Relaxed structures: Ge3N4

In Ge3N4, every Ge atom was replaced by Si, Zr or Hf. Each began in the structure of Ge3N4, and the atoms and the lattice relaxed within its symmetry.

Zr3N4 (I-43d), relaxed in PBEsol (GPAW) (doubtful):
{"group": "I-43d", "cell": {"a": 7.562}, "sites": [["N", "16c", 0.022, 0.478, 0.522], ["Zr", "12a", 0, 0.25, 0.375]]}
